Crystal record: Cd4Mg2Se3STe2 (C2)

This crystal was modelled from Cd2ZnS2Te (Imm2; itself made from CdS by substitution) by replacing 75% of the S by Se in an ordered pattern, then replacing Zn by Mg.

HSE06: hybrid DFT (our DFT code), gave the structure
r2SCAN: meta-GGA DFT (our DFT code), relaxed for itself
SevenNet-l3i5: machine-learned potential, relaxed for itself

Computing times, on virtual CPUs of a shared AMD EPYC server
Method | k-points | One run
HSE06 (our DFT code) | 3×3×3 | 3 min on 2 CPUs
r2SCAN (our DFT code) | 4×4×4 | 2 min on 2 CPUs
GLLB-SC (GPAW) | 4×4×4 | not given
PBE0-1/3 (VASP) | 3×3×3 | not given
SevenNet-l3i5 | n/a | under 1 s on 1 CPU
One run is the wall time to compute the 12-atom cell from scratch, at fixed geometry with those k-points, plus any analysis of its bands, orbitals and charges, which differs between methods. Semilocal runs correct the energies, forces and stresses of HSE06 (our DFT code) for a coarse k-mesh, and a single run's time leaves them out.

Spin-orbit coupling is left out of the properties listed below, though the crystal holds Te. The formation energy's elemental references include the S8 molecule. The HSE06 k-mesh is coarse, which can put its gap about 0.05 eV off.

The crystal is monoclinic (C2). Its primitive cell in extended XYZ format, in Å:
12
Lattice="-4.3864 4.3911 0 -4.3865 -4.3913 0 2.1933 2.1957 9.216" pbc="T T T"
Se -4.386 2.196 4.509
Se -4.387 -2.196 4.482
Se -2.193 0 1.517
S -6.58 0 1.547
Mg -4.303 4.387 0.232
Mg -4.47 0.004 0.232
Cd -0.011 0.017 6.025
Cd -4.376 -0.018 6.025
Cd -2.202 2.236 2.989
Cd -6.571 2.155 2.989
Te -2.193 4.391 7.758
Te -2.193 0 7.774

Band gap (eV): HSE06 gives 1.78, r2SCAN gives 1.41
Formation energy (eV/atom): HSE06 gives −0.887, r2SCAN gives −0.898, SevenNet-l3i5 gives −0.748
Volume per atom (Å³): HSE06 gives 29.59, r2SCAN gives 29.50, SevenNet-l3i5 gives 30.40
Bulk modulus (GPa): SevenNet-l3i5 gives 41
Harmonic-mean electron mass (m_e): r2SCAN gives 0.148

In HSE06 the gap is direct. PBE0-1/3 typically makes a semiconductor's gap 1.1 eV too wide. The hybrid PBE0-1/3 in the program VASP disagrees on the band gap, giving 2.89 eV. PBEsol+D3(BJ) in the program VASP disagrees on the band gap, giving 0.82 eV.

At 0 K, HSE06 finds no imaginary vibration at the zone centre.